Relaxed structures: KLaTi2O6

The amount of N in KLaTi2O6 was varied, by putting it in place of one O atom (site 3 of 3) in cells of 40, 20 and 10 atoms. In each cell the atoms and the lattice relaxed.

KLaTi2O6 (P4/mmm), relaxed in PBEsol (VASP):
{"group": "P4/mmm", "cell": {"a": 3.887, "c": 7.805}, "sites": [["K", "1b", 0, 0, 0.5], ["La", "1a", 0, 0, 0], ["O", "1c", 0.5, 0.5, 0], ["O", "1d", 0.5, 0.5, 0.5], ["O", "4i", 0, 0.5, 0.2286], ["Ti", "2h", 0.5, 0.5, 0.2562]]}

KLaTi2O6 (P4/mmm), relaxed in SCAN (VASP):
{"group": "P4/mmm", "cell": {"a": 3.902, "c": 7.831}, "sites": [["K", "1b", 0, 0, 0.5], ["La", "1a", 0, 0, 0], ["O", "1c", 0.5, 0.5, 0], ["O", "1d", 0.5, 0.5, 0.5], ["O", "4i", 0, 0.5, 0.2297], ["Ti", "2h", 0.5, 0.5, 0.2569]]}

N substituting for O (site 3 of 3) in KLaTi2O6 (P4/mmm), 4.17% N, spin-polarized, relaxed in SCAN (VASP):
{"group": "Fmm2", "cell": {"a": 11.026, "b": 15.747, "c": 11.053}, "sites": [["K", "4a", 0, 0, 0.0039], ["K", "4a", 0, 0, 0.501], ["K", "8d", 0.2484, 0, 0.2556], ["La", "8b", 0.25, 0.25, 0.256], ["La", "8c", 0, 0.2498, 0.001], ["N", "4a", 0, 0, 0.7472], ["O", "4a", 0, 0, 0.2471], ["O", "8b", 0.25, 0.25, 0.4902], ["O", "8c", 0, 0.248, 0.2704], ["O", "8d", 0.25, 0, 0.0122], ["O", "16e", 0.1244, 0.1301, 0.8808], ["O", "16e", 0.1248, 0.1418, 0.6293], ["O", "16e", 0.1252, 0.1289, 0.3801], ["O", "16e", 0.1252, 0.1403, 0.1303], ["Ti", "8c", 0, 0.121, 0.2535], ["Ti", "8c", 0, 0.1246, 0.7527], ["Ti", "16e", 0.2499, 0.1212, 0.0023]]}

N substituting for O (site 3 of 3) in KLaTi2O6 (P4/mmm), 8.33% N, spin-polarized, relaxed in PBEsol (VASP):
{"group": "Imm2", "cell": {"a": 5.501, "b": 15.753, "c": 5.501}, "sites": [["K", "2a", 0, 0, 0.0056], ["K", "2b", 0, 0.5, 0.0056], ["La", "4d", 0, 0.25, 0.0052], ["N", "2b", 0, 0.5, 0.506], ["O", "2a", 0, 0, 0.5059], ["O", "4d", 0, 0.248, 0.5064], ["O", "8e", 0.2498, 0.1362, 0.7558], ["O", "8e", 0.2498, 0.1362, 0.2561], ["Ti", "4d", 0, 0.1218, 0.5054], ["Ti", "4d", 0, 0.3769, 0.5054]]}

N substituting for O (site 3 of 3) in KLaTi2O6 (P4/mmm), 16.7% N, spin-polarized, relaxed in PBEsol (VASP):
10
Lattice="2.7546 -2.7546 0.0055 2.7546 2.7546 0.0055 -0.0159 0 7.9287" pbc="T T T"
Ti 2.783 0 1.928
O 1.405 -1.377 2.131
O 1.405 1.377 2.131
La 0.025 0 3.941
O 2.778 0 3.947
O 1.397 -1.377 5.758
O 1.397 1.377 5.758
Ti 2.775 0 5.966
K 0.016 0 7.906
N 2.77 0 7.911
